Relaxed structures: Hf2PtS3Se3

One point defect at a time was put into a sheet of Hf2PtS3Se3: S vacancy (site 1 of 3); S vacancy (site 2 of 3). The perfect cell has 27 atoms. Its lattice was held, and the atoms relaxed.

A sheet of Hf2PtS3Se3, relaxed in HSE06:
27
Lattice="7.9817 7.2146 0 -10.1435 3.587 0 0 0 16.48" pbc="T T F"
Se -8.236 3.969 6.569
Se 1.187 3.982 6.569
Se 0.466 7.583 6.569
S -1.228 1.627 6.925
S -4.661 2.812 6.865
S -1.949 5.227 6.925
S -5.382 6.412 6.865
S 4.041 6.426 6.865
S -2.67 8.828 6.925
Hf 2.591 2.391 8.172
Pt -0.725 3.6 8.227
Hf 1.87 5.991 8.172
Pt -1.445 7.2 8.227
Pt 7.978 7.214 8.227
Hf 1.149 9.592 8.172
Hf -3.305 1.211 8.288
Hf -4.025 4.811 8.288
Hf -4.746 8.412 8.288
S 0.496 1.972 9.519
S -0.225 5.572 9.519
S -0.945 9.173 9.519
Se -6.217 4.373 9.822
Se 3.206 4.386 9.822
Se 2.485 7.987 9.822
Se -2.605 3.223 9.897
Se -3.325 6.824 9.897
Se 6.098 6.838 9.897

A sheet of Hf2PtS3Se3, relaxed in PBEsol:
27
Lattice="7.7761 7.1273 0 -9.9202 3.5856 0 0 0 16.48" pbc="T T F"
Se 1.147 3.944 6.527
Se -8.058 3.958 6.527
Se 0.432 7.515 6.527
S -1.205 1.616 6.882
S -4.527 2.808 6.877
S -1.92 5.187 6.882
S -5.242 6.379 6.877
S 3.963 6.364 6.877
S -2.635 8.758 6.882
Hf 2.524 2.362 8.147
Hf 1.809 5.933 8.147
Hf 1.095 9.504 8.147
Pt -0.735 3.567 8.225
Pt -1.45 7.138 8.225
Pt 7.756 7.123 8.225
Hf -3.201 1.216 8.315
Hf -3.916 4.787 8.315
Hf -4.631 8.358 8.315
S 0.471 1.951 9.536
S -0.244 5.522 9.536
S -0.958 9.093 9.536
Se -6.117 4.347 9.817
Se 3.088 4.332 9.817
Se 2.374 7.903 9.817
Se -2.565 3.201 9.958
Se -3.28 6.772 9.958
Se 5.926 6.757 9.958

A neutral S vacancy (site 1 of 3) in a sheet of Hf2PtS3Se3, 27-atom cell, relaxed in HSE06:
26
Lattice="7.9817 7.2146 0 -10.1435 3.587 0 0 0 16.48" pbc="T T F"
Se 1.14 4.029 6.527
Se 0.441 7.522 6.527
Se -8.254 3.965 6.55
S -1.21 1.662 6.929
S -4.654 2.877 6.875
S -5.35 6.355 6.875
S 4.048 6.427 6.868
S -2.639 8.802 6.929
Hf 2.509 2.45 8.104
Hf 1.097 9.506 8.104
Hf -3.268 1.225 8.249
Hf 1.839 5.985 8.171
Pt 7.978 7.214 8.232
Hf -4.707 8.413 8.249
Pt -0.637 3.621 8.306
Pt -1.356 7.214 8.306
Hf -4.24 4.768 8.45
S -0.218 5.574 9.546
S 0.567 1.888 9.568
S -0.912 9.277 9.568
Se 3.204 4.368 9.784
Se 2.476 8.003 9.784
Se -2.551 3.251 9.863
Se -6.271 4.362 9.855
Se -3.265 6.819 9.863
Se 6.085 6.835 9.889

A neutral S vacancy (site 1 of 3) in a sheet of Hf2PtS3Se3, 27-atom cell, relaxed in PBEsol:
26
Lattice="7.7761 7.1273 0 -9.9202 3.5856 0 0 0 16.48" pbc="T T F"
Se -8.074 3.955 6.517
Se 1.111 3.995 6.466
Se 0.419 7.453 6.466
S -1.17 1.675 6.925
S -4.545 2.857 6.86
S -5.239 6.327 6.86
S 3.944 6.36 6.869
S -2.58 8.717 6.925
Hf 2.422 2.424 8.085
Hf 1.707 5.913 8.149
Hf 1.024 9.407 8.085
Hf -3.208 1.209 8.261
Pt -0.583 3.598 8.318
Pt 7.77 7.126 8.25
Pt -1.298 7.168 8.318
Hf -4.64 8.362 8.261
Hf -4.142 4.742 8.413
S 0.558 1.865 9.616
S -0.225 5.526 9.619
S -0.912 9.206 9.616
Se -6.147 4.341 9.839
Se 3.09 4.317 9.78
Se 2.37 7.918 9.78
Se -2.5 3.233 9.88
Se -3.207 6.767 9.88
Se 5.901 6.752 9.934

A neutral S vacancy (site 1 of 3) in a sheet of Hf2PtS3Se3, 27-atom cell, relaxed in r2SCAN:
26
Lattice="7.996 7.2305 0 -10.1629 3.5961 0 0 0 16.48" pbc="T T F"
Se 1.156 4.037 6.521
Se 0.454 7.545 6.521
Se -8.256 3.978 6.558
S -1.222 1.662 6.926
S -4.669 2.882 6.881
S -5.367 6.37 6.881
S 4.054 6.442 6.868
S -2.655 8.822 6.926
Hf 2.512 2.458 8.106
Hf 1.097 9.524 8.106
Hf -3.283 1.224 8.246
Hf 1.837 5.998 8.166
Pt 7.992 7.23 8.241
Hf -4.726 8.433 8.246
Pt -0.625 3.623 8.304
Pt -1.349 7.242 8.304
Hf -4.259 4.778 8.452
S -0.209 5.588 9.546
S 0.583 1.888 9.586
S -0.902 9.309 9.586
Se 3.207 4.381 9.778
Se 2.479 8.018 9.778
Se -2.563 3.259 9.851
Se -6.281 4.373 9.858
Se -3.278 6.832 9.851
Se 6.078 6.847 9.891

A neutral S vacancy (site 2 of 3) in a sheet of Hf2PtS3Se3, 27-atom cell, relaxed in HSE06:
26
Lattice="7.9817 7.2146 0 -10.1435 3.587 0 0 0 16.48" pbc="T T F"
Se 1.137 3.943 6.619
Se -8.298 3.986 6.619
Se 0.475 7.585 6.57
S -5.325 6.424 6.84
S -1.237 1.625 6.894
S -4.658 2.829 6.906
S -2.015 5.306 6.86
S 4.051 6.411 6.906
S -2.7 8.729 6.86
Pt -0.816 3.584 8.145
Hf -7.335 6.022 8.051
Pt 7.888 7.193 8.145
Hf 1.837 5.982 8.207
Pt -1.45 7.199 8.211
Hf 1.115 9.587 8.207
Hf -3.268 1.218 8.294
Hf -3.931 4.757 8.35
Hf -4.68 8.499 8.35
S -0.25 5.538 9.503
S -0.982 9.194 9.503
Se 3.187 4.326 9.816
Se -6.257 4.421 9.816
Se 2.476 7.985 9.823
Se -2.561 3.178 9.941
Se -3.306 6.828 9.917
Se 6.12 6.896 9.941

A neutral S vacancy (site 2 of 3) in a sheet of Hf2PtS3Se3, 27-atom cell, relaxed in PBEsol:
26
Lattice="7.7761 7.1273 0 -9.9202 3.5856 0 0 0 16.48" pbc="T T F"
Se 0.455 7.519 6.545
Se 1.096 3.9 6.616
Se -8.122 3.979 6.616
S -1.22 1.613 6.814
S -1.99 5.268 6.797
S -2.668 8.656 6.797
S -4.531 2.82 6.909
S -5.213 6.385 6.857
S 3.965 6.352 6.909
Pt -0.868 3.547 8.132
Hf -7.194 5.988 8.093
Pt 7.625 7.09 8.132
Hf 1.811 5.941 8.199
Pt -1.46 7.136 8.194
Hf 1.099 9.498 8.199
Hf -3.119 1.233 8.311
Hf -3.821 4.735 8.358
Hf -4.563 8.444 8.358
S -0.28 5.471 9.494
S -1.012 9.127 9.494
Se 3.094 4.287 9.838
Se -6.129 4.39 9.838
Se 2.382 7.905 9.836
Se -2.53 3.154 9.999
Se -3.265 6.775 9.96
Se 5.94 6.814 9.999

A neutral S vacancy (site 2 of 3) in a sheet of Hf2PtS3Se3, 27-atom cell, relaxed in r2SCAN:
26
Lattice="7.996 7.2305 0 -10.1629 3.5961 0 0 0 16.48" pbc="T T F"
Se -8.307 3.998 6.634
Se 1.145 3.952 6.634
Se 0.491 7.605 6.573
S -2.037 5.322 6.837
S -5.337 6.439 6.84
S -2.721 8.739 6.837
S -1.25 1.627 6.891
S -4.663 2.832 6.913
S 4.06 6.43 6.913
Pt -0.835 3.599 8.145
Hf -7.339 6.038 8.05
Pt 7.889 7.196 8.145
Hf 1.855 6.001 8.21
Pt -1.461 7.214 8.202
Hf 1.132 9.61 8.21
Hf -3.264 1.223 8.3
Hf -3.934 4.767 8.348
Hf -4.686 8.522 8.348
S -0.243 5.556 9.502
S -0.975 9.214 9.502
Se 3.197 4.337 9.812
Se -6.265 4.433 9.812
Se 2.482 8.004 9.824
Se -2.579 3.187 9.949
Se -3.329 6.841 9.914
Se 6.12 6.905 9.949
